Computed properties of BaSrRu2Te2O12 (C2)

BaSrRu2Te2O12 was modelled from SrRuTeO6 (P312) by replacing 50% of the Sr by Ba in an ordered pattern.

Our DFT code relaxed the cell in HSE06, with our DFT code's soft PAW datasets, plane waves to 420 eV, Gaussian smearing of 0.02 eV. A copy was also relaxed with r2SCAN (our DFT code) and the machine-learned potential SevenNet-l3i5.

Computing times, on virtual CPUs of a shared AMD EPYC server
Method | k-points | One run
HSE06 (our DFT code) | 5×5×5 | 2.4 min on 12 CPUs
r2SCAN (our DFT code) | 5×5×5 | 3.2 min on 2 CPUs
mBEEF (VASP) | 5×5×5 | not given
r2SCAN+rVV10 (our DFT code) | 5×5×5 | 89 s on 2 CPUs
HISS (our DFT code) | 3×3×3 | 3.4 min on 2 CPUs
SevenNet-l3i5 | n/a | under 1 s on 1 CPU
PBEsol+DMFT (w2dynamics) | 8×6×6 | not given
One run is the wall time to compute the 18-atom cell from scratch, at fixed geometry with those k-points, plus any analysis of its bands, orbitals and charges, which differs between methods. Semilocal runs correct the energies, forces and stresses of HISS (our DFT code) for a coarse k-mesh, and a single run's time leaves them out. DMFT's k-points and times are for primitive cells, which can have fewer atoms, and one run covers its bands and all the iterations of its loop.

Spin-orbit coupling is left out of the properties listed below, though the crystal holds Te. Bulk BaSrRu2Te2O12 was computed with parallel spins. At its relaxed geometry under PBEsol, one antiparallel start ends about 70 meV per magnetic atom higher, and no other order was tried.

The crystal is monoclinic, C2 (No. 5), with a = 12.321 Å, b = 9.073 Å, c = 5.237 Å, β = 115.1°. Its sites are O 4c (0.3463, 0.192, 0.163), 4c (0.1515, 0.196, 0.341), 4c (0.3466, 0.495, 0.236), 4c (0.1517, 0.497, 0.273), 4c (0.3470, 0.308, 0.647), 4c (0.3479, 0.812, 0.151); Ba 2a (0, 0.999, 0); Sr 2b (0, 0.502, 1/2); Ru 4c (0.2504, 0.167, 0.749); Te 4c (0.2484, 0.333, 0.249).

At 0 K, PBEsol in our DFT code finds no imaginary vibration at the zone centre. Its HSE06 energy of mixing from SrRuTeO6 and BaRuTeO6 in the P312 structure is +7 meV/atom.

Method | Band gap (eV) | Formation energy (eV/atom) | Spin moment per atom (μB) | Volume per atom (Å³)
HSE06 | 2.00 | −1.593 | 0.22 | 14.73
r2SCAN | 0.51 | −1.704 | 0.22 | 14.81
SevenNet-l3i5 | n/a | −1.512 | n/a | 15.31

The hybrid HISS in our DFT code disagrees on the band gap, giving 3.15 eV. LDA in the program VASP disagrees on the band gap, giving 0.00 eV. Dynamical mean-field theory (PBEsol+DMFT in w2dynamics; U = 4.8 eV and J = 0.62 eV on Ru d; a static U of 8 eV on O p and 2 eV on Te p) describes the paramagnet at 600 K. Such results depend on U and J, and a gap is typically 0.6 eV off. The paramagnet is an insulator, whose states are 76% Ru d just below the gap and 79% just above. It has a gap of about 0.4 eV and unscreened d moments of up to 1.7 μB.